Relaxed structures: Ga4PAs3

In strained Ga4PAs3, one As atom in 12 (site 1 of 2) was replaced by Si, Se or Te. All runs used one cell of 32 atoms, in which the atoms and the lattice normal to the strained plane relaxed.

Ga4PAs3 (Amm2), under -1.5% of biaxial strain in the (001) plane, relaxed in LDA (GPAW):
{"group": "Amm2", "cell": {"a": 3.905, "b": 7.806, "c": 11.271}, "sites": [["As", "2a", 0, 0, 0.1251], ["As", "4e", 0.5, 0.2494, 0.3749], ["Ga", "2b", 0.5, 0, 0.5044], ["Ga", "2b", 0.5, 0, 0.9996], ["Ga", "4d", 0, 0.2455, 0.748], ["P", "2a", 0, 0, 0.6249]]}

Si substituting for As (site 1 of 2) in Ga4PAs3 (Amm2), under -1.5% of biaxial strain in the (001) plane, 1 in 12, relaxed in PBEsol (our DFT code):
{"group": "Cmm2", "cell": {"a": 7.81, "b": 15.613, "c": 11.358}, "sites": [["As", "2b", 0, 0.5, 0.8756], ["As", "4e", 0, 0.2496, 0.375], ["As", "8f", 0.2486, 0.1251, 0.6252], ["As", "8f", 0.2491, 0.3747, 0.1245], ["Ga", "4c", 0.25, 0.25, 0.5007], ["Ga", "4c", 0.25, 0.25, 0.9936], ["Ga", "4d", 0.2424, 0, 0.0004], ["Ga", "4d", 0.2496, 0, 0.4959], ["Ga", "4e", 0, 0.1226, 0.2518], ["Ga", "4e", 0, 0.1253, 0.7559], ["Ga", "4e", 0, 0.3731, 0.7517], ["Ga", "4e", 0, 0.3774, 0.2532], ["P", "2a", 0, 0, 0.3747], ["P", "2b", 0, 0.5, 0.3755], ["P", "4e", 0, 0.2507, 0.8736], ["Si", "2a", 0, 0, 0.8718]]}

Se substituting for As (site 1 of 2) in Ga4PAs3 (Amm2), under -1.5% of biaxial strain in the (001) plane, 1 in 12, relaxed in PBEsol (our DFT code):
{"group": "Cmm2", "cell": {"a": 7.81, "b": 15.613, "c": 11.429}, "sites": [["As", "2b", 0, 0.5, 0.8737], ["As", "4e", 0, 0.2502, 0.3761], ["As", "8f", 0.2477, 0.3761, 0.6245], ["As", "8f", 0.2493, 0.1266, 0.1259], ["Ga", "4c", 0.25, 0.25, 0.5009], ["Ga", "4c", 0.25, 0.25, 0.9937], ["Ga", "4d", 0.2403, 0.5, 0.0064], ["Ga", "4d", 0.2496, 0.5, 0.4925], ["Ga", "4e", 0, 0.1227, 0.2537], ["Ga", "4e", 0, 0.1316, 0.7465], ["Ga", "4e", 0, 0.3713, 0.7527], ["Ga", "4e", 0, 0.3774, 0.2525], ["P", "2a", 0, 0, 0.3747], ["P", "2b", 0, 0.5, 0.3737], ["P", "4e", 0, 0.2494, 0.8753], ["Se", "2a", 0, 0, 0.8758]]}

Te substituting for As (site 1 of 2) in Ga4PAs3 (Amm2), under -1.5% of biaxial strain in the (001) plane, 1 in 12, relaxed in PBEsol (our DFT code):
{"group": "Cmm2", "cell": {"a": 7.81, "b": 15.613, "c": 11.522}, "sites": [["As", "2b", 0, 0.5, 0.8743], ["As", "4e", 0, 0.2487, 0.3755], ["As", "8f", 0.2455, 0.3752, 0.6227], ["As", "8f", 0.249, 0.3722, 0.1278], ["Ga", "4c", 0.25, 0.25, 0.4988], ["Ga", "4c", 0.25, 0.25, 0.9936], ["Ga", "4d", 0.2307, 0.5, 0.0129], ["Ga", "4d", 0.2499, 0, 0.4928], ["Ga", "4e", 0, 0.1218, 0.253], ["Ga", "4e", 0, 0.1385, 0.7399], ["Ga", "4e", 0, 0.3722, 0.7531], ["Ga", "4e", 0, 0.3764, 0.2551], ["P", "2a", 0, 0, 0.3747], ["P", "2b", 0, 0.5, 0.3744], ["P", "4e", 0, 0.2511, 0.8753], ["Te", "2a", 0, 0, 0.8747]]}

Te substituting for As (site 1 of 2) in Ga4PAs3 (Amm2), under -1.5% of biaxial strain in the (001) plane, 1 in 12, relaxed in LDA (GPAW):
{"group": "Cmm2", "cell": {"a": 7.81, "b": 15.613, "c": 11.442}, "sites": [["As", "2b", 0, 0.5, 0.874], ["As", "4e", 0, 0.2488, 0.3754], ["As", "8f", 0.2457, 0.3752, 0.6227], ["As", "8f", 0.2491, 0.3724, 0.1277], ["Ga", "4c", 0.25, 0.25, 0.4987], ["Ga", "4c", 0.25, 0.25, 0.9944], ["Ga", "4d", 0.2313, 0.5, 0.0122], ["Ga", "4d", 0.25, 0, 0.4934], ["Ga", "4e", 0, 0.1221, 0.2528], ["Ga", "4e", 0, 0.1377, 0.7401], ["Ga", "4e", 0, 0.3724, 0.7527], ["Ga", "4e", 0, 0.3762, 0.2547], ["P", "2a", 0, 0, 0.3748], ["P", "2b", 0, 0.5, 0.3745], ["P", "4e", 0, 0.2511, 0.8756], ["Te", "2a", 0, 0, 0.8748]]}
